Relaxed structures: LaYTi2O6

In LaYTi2O6, every Ti atom was replaced by Sc or Ga. Each began in the structure of LaYTi2O6, and the atoms and the lattice relaxed within its symmetry.

LaYSc2O6 (P4/mmm), held on the lattice of LaYTi2O6, relaxed in PBEsol (VASP):
{"group": "P4/mmm", "cell": {"a": 3.875, "c": 7.74}, "sites": [["La", "1d", 0.5, 0.5, 0.5], ["O", "1a", 0, 0, 0], ["O", "1b", 0, 0, 0.5], ["O", "4i", 0, 0.5, 0.2429], ["Sc", "2g", 0, 0, 0.2474], ["Y", "1c", 0.5, 0.5, 0]]}
